Relaxed structures: TiTaAl2

In TiTaAl2, every Al atom was replaced by Ru or Ag. Each began in the structure of TiTaAl2, and the atoms and the lattice relaxed within its symmetry.

TiTaRu2 (P2/m), held on the lattice of TiTaAl2, relaxed in PBE (VASP):
{"group": "P2/m", "cell": {"a": 5.038, "b": 2.858, "c": 5.09, "beta": 111.78}, "sites": [["Ru", "1e", 0.5, 0.5, 0], ["Ru", "1g", 0.5, 0, 0.5], ["Ta", "1f", 0, 0.5, 0.5], ["Ti", "1a", 0, 0, 0]]}
